Relaxed structures: ZrTa

In ZrTa, every Zr atom was replaced by Ti, Nb or Hf. Each began in the structure of ZrTa, and the atoms and the lattice relaxed within its symmetry.

ZrTa (P4/mmm), unstable to distortion according to a learned potential, relaxed in PBE (ABINIT):
{"group": "P4/mmm", "cell": {"a": 2.92, "c": 4.819}, "sites": [["Ta", "1d", 0.5, 0.5, 0.5], ["Zr", "1a", 0, 0, 0]]}

ZrTa (P4/mmm), unstable to distortion according to a learned potential, relaxed in LDA (GPAW):
{"group": "P4/mmm", "cell": {"a": 2.816, "c": 4.815}, "sites": [["Ta", "1d", 0.5, 0.5, 0.5], ["Zr", "1a", 0, 0, 0]]}

ZrTa (P4/mmm), unstable to distortion according to a learned potential, relaxed in TPSS (VASP):
{"group": "P4/mmm", "cell": {"a": 2.903, "c": 4.785}, "sites": [["Ta", "1d", 0.5, 0.5, 0.5], ["Zr", "1a", 0, 0, 0]]}

TiTa (P4/mmm), unstable to distortion according to a learned potential, relaxed in PBE (ABINIT):
{"group": "P4/mmm", "cell": {"a": 2.798, "c": 4.586}, "sites": [["Ta", "1d", 0.5, 0.5, 0.5], ["Ti", "1a", 0, 0, 0]]}

TiTa (P4/mmm), unstable to distortion according to a learned potential, relaxed in LDA (GPAW):
{"group": "P4/mmm", "cell": {"a": 2.718, "c": 4.525}, "sites": [["Ta", "1d", 0.5, 0.5, 0.5], ["Ti", "1a", 0, 0, 0]]}

TiTa (P4/mmm), unstable to distortion according to a learned potential, relaxed in TPSS (VASP):
{"group": "P4/mmm", "cell": {"a": 2.778, "c": 4.547}, "sites": [["Ta", "1d", 0.5, 0.5, 0.5], ["Ti", "1a", 0, 0, 0]]}

NbTa (P4/mmm), unstable to distortion according to a learned potential, relaxed in LDA (GPAW):
{"group": "P4/mmm", "cell": {"a": 2.705, "c": 4.773}, "sites": [["Nb", "1a", 0, 0, 0], ["Ta", "1d", 0.5, 0.5, 0.5]]}

NbTa (P4/mmm), unstable to distortion according to a learned potential, relaxed in TPSS (VASP):
{"group": "P4/mmm", "cell": {"a": 2.761, "c": 4.825}, "sites": [["Nb", "1a", 0, 0, 0], ["Ta", "1d", 0.5, 0.5, 0.5]]}

HfTa (P4/mmm), unstable to distortion according to a learned potential, relaxed in PBE (ABINIT):
{"group": "P4/mmm", "cell": {"a": 2.946, "c": 4.684}, "sites": [["Hf", "1a", 0, 0, 0], ["Ta", "1d", 0.5, 0.5, 0.5]]}

HfTa (P4/mmm), unstable to distortion according to a learned potential, relaxed in LDA (GPAW):
{"group": "P4/mmm", "cell": {"a": 2.858, "c": 4.643}, "sites": [["Hf", "1a", 0, 0, 0], ["Ta", "1d", 0.5, 0.5, 0.5]]}

HfTa (P4/mmm), unstable to distortion according to a learned potential, relaxed in TPSS (VASP):
{"group": "P4/mmm", "cell": {"a": 2.921, "c": 4.654}, "sites": [["Hf", "1a", 0, 0, 0], ["Ta", "1d", 0.5, 0.5, 0.5]]}

NbTa (P4/mmm), held on the lattice of ZrTa, relaxed in PBE (ABINIT):
{"group": "P4/mmm", "cell": {"a": 2.92, "c": 4.819}, "sites": [["Nb", "1a", 0, 0, 0], ["Ta", "1d", 0.5, 0.5, 0.5]]}

NbTa (P4/mmm), held on the lattice of ZrTa, relaxed in LDA (GPAW):
{"group": "P4/mmm", "cell": {"a": 2.816, "c": 4.815}, "sites": [["Nb", "1a", 0, 0, 0], ["Ta", "1d", 0.5, 0.5, 0.5]]}

NbTa (P4/mmm), held on the lattice of ZrTa, relaxed in TPSS (VASP):
{"group": "P4/mmm", "cell": {"a": 2.903, "c": 4.787}, "sites": [["Nb", "1a", 0, 0, 0], ["Ta", "1d", 0.5, 0.5, 0.5]]}
